Relaxed structures: GeCu2O4

Biaxial strain was applied to GeCu2O4 in the (110) plane. Positive strain is tensile. The atoms and the rest of the lattice relaxed, so that the only stress is the imposed one.

GeCu2O4 (C2/c), spin-polarized, relaxed in HSE06 (VASP):
{"group": "C2/c", "cell": {"a": 7.871, "b": 7.873, "c": 6.315, "beta": 128.53}, "sites": [["Cu", "4a", 0, 0, 0], ["Cu", "4d", 0.25, 0.25, 0.5], ["Ge", "4e", 0, 0.375, 0.75], ["O", "8f", 0.0275, 0.245, 0.5452], ["O", "8f", 0.2323, 0.495, 0.4545]]}

GeCu2O4 (started in C2/c), spin-polarized, relaxed in PBEsol (VASP) (doubtful: it relaxed to a cell whose proportions differ from the given one's by over 8%):
{"group": "Fddd", "origin": 2, "cell": {"a": 7.896, "b": 7.896, "c": 9.787}, "sites": [["Cu", "16c", 0, 0, 0], ["Ge", "8b", 0.125, 0.125, 0.625], ["O", "32h", 0.0068, 0.007, 0.2721]]}

GeCu2O4 (started in C2/c), spin-polarized, relaxed in r2SCAN (VASP):
{"group": "I4_1/amd", "origin": 2, "cell": {"a": 5.59, "c": 9.672}, "sites": [["Cu", "8d", 0, 0, 0.5], ["Ge", "4a", 0, 0.25, 0.875], ["O", "16h", 0, 0.0106, 0.2301]]}

GeCu2O4 (C2/c), -0.5% biaxial strain in the (110) plane, spin-polarized, relaxed in HSE06 (VASP):
{"group": "C2/c", "cell": {"a": 7.9, "b": 7.834, "c": 6.308, "beta": 128.76}, "sites": [["Cu", "4a", 0, 0, 0], ["Cu", "4d", 0.25, 0.25, 0.5], ["Ge", "4e", 0, 0.375, 0.75], ["O", "8f", 0.0272, 0.2456, 0.5439], ["O", "8f", 0.2332, 0.4956, 0.4559]]}

GeCu2O4 (C2/c), -0.5% biaxial strain in the (110) plane, spin-polarized, relaxed in PBEsol (VASP) (doubtful: it relaxed to a cell whose proportions differ from the given one's by over 8%):
{"group": "Fddd", "origin": 2, "cell": {"a": 7.856, "b": 7.927, "c": 9.737}, "sites": [["Cu", "16c", 0, 0, 0], ["Ge", "8b", 0.125, 0.125, 0.625], ["O", "32h", 0.0062, 0.0071, 0.2712]]}

GeCu2O4 (C2/c), -0.5% biaxial strain in the (110) plane, spin-polarized, relaxed in r2SCAN (VASP):
{"group": "Fddd", "origin": 2, "cell": {"a": 7.866, "b": 7.936, "c": 9.626}, "sites": [["Cu", "16c", 0, 0, 0], ["Ge", "8b", 0.125, 0.125, 0.625], ["O", "32h", 0.0047, 0.0056, 0.2691]]}

GeCu2O4 (C2/c), -1% biaxial strain in the (110) plane, spin-polarized, relaxed in HSE06 (VASP):
{"group": "Fddd", "origin": 2, "cell": {"a": 7.795, "b": 7.93, "c": 9.787}, "sites": [["Cu", "16d", 0, 0, 0.5], ["Ge", "8a", 0.125, 0.125, 0.125], ["O", "32h", 0.0038, 0.0055, 0.7712]]}

GeCu2O4 (C2/c), -1% biaxial strain in the (110) plane, spin-polarized, relaxed in PBEsol (VASP) (doubtful: it relaxed to a cell whose proportions differ from the given one's by over 8%):
{"group": "Fddd", "origin": 2, "cell": {"a": 7.817, "b": 7.958, "c": 9.688}, "sites": [["Cu", "16d", 0, 0, 0.5], ["Ge", "8a", 0.125, 0.125, 0.125], ["O", "32h", 0.0055, 0.0074, 0.7703]]}

GeCu2O4 (C2/c), -1% biaxial strain in the (110) plane, spin-polarized, relaxed in r2SCAN (VASP):
{"group": "Fddd", "origin": 2, "cell": {"a": 7.826, "b": 7.969, "c": 9.577}, "sites": [["Cu", "16d", 0, 0, 0.5], ["Ge", "8a", 0.125, 0.125, 0.125], ["O", "32h", 0.004, 0.0059, 0.7683]]}

GeCu2O4 (C2/c), -1.5% biaxial strain in the (110) plane, spin-polarized, relaxed in HSE06 (VASP):
{"group": "Fddd", "origin": 2, "cell": {"a": 7.755, "b": 7.96, "c": 9.738}, "sites": [["Cu", "16d", 0, 0, 0.5], ["Ge", "8a", 0.125, 0.125, 0.125], ["O", "32h", 0.0031, 0.0058, 0.7704]]}

GeCu2O4 (C2/c), -1.5% biaxial strain in the (110) plane, spin-polarized, relaxed in PBEsol (VASP) (doubtful: it relaxed to a cell whose proportions differ from the given one's by over 8%):
{"group": "Fddd", "origin": 2, "cell": {"a": 7.778, "b": 7.989, "c": 9.639}, "sites": [["Cu", "16d", 0, 0, 0.5], ["Ge", "8a", 0.125, 0.125, 0.125], ["O", "32h", 0.0046, 0.0076, 0.7694]]}

GeCu2O4 (C2/c), -1.5% biaxial strain in the (110) plane, spin-polarized, relaxed in r2SCAN (VASP):
{"group": "Fddd", "origin": 2, "cell": {"a": 7.787, "b": 8.001, "c": 9.529}, "sites": [["Cu", "16d", 0, 0, 0.5], ["Ge", "8a", 0.125, 0.125, 0.125], ["O", "32h", 0.0033, 0.0062, 0.7675]]}

GeCu2O4 (C2/c), -1.5% biaxial strain in the (110) plane, other dimensions held, spin-polarized, relaxed in HSE06 (VASP):
{"group": "C2/c", "cell": {"a": 7.871, "b": 7.755, "c": 6.259, "beta": 128.94}, "sites": [["Cu", "4a", 0, 0, 0], ["Cu", "4d", 0.25, 0.25, 0.5], ["Ge", "4e", 0, 0.375, 0.75], ["O", "8f", 0.024, 0.2469, 0.5385], ["O", "8f", 0.2355, 0.4969, 0.4614]]}

GeCu2O4 (C2/c), -1.5% biaxial strain in the (110) plane, other dimensions held, spin-polarized, relaxed in PBEsol (VASP) (doubtful: it relaxed to a cell whose proportions differ from the given one's by over 8%):
{"group": "Fddd", "origin": 2, "cell": {"a": 7.778, "b": 7.896, "c": 9.639}, "sites": [["Cu", "16d", 0, 0, 0.5], ["Ge", "8a", 0.125, 0.125, 0.125], ["O", "32h", 0.0045, 0.0063, 0.7676]]}

GeCu2O4 (C2/c), -1.5% biaxial strain in the (110) plane, other dimensions held, spin-polarized, relaxed in r2SCAN (VASP):
{"group": "Fddd", "origin": 2, "cell": {"a": 7.786, "b": 7.905, "c": 9.529}, "sites": [["Cu", "16d", 0, 0, 0.5], ["Ge", "8a", 0.125, 0.125, 0.125], ["O", "32h", 0.0033, 0.0051, 0.7662]]}
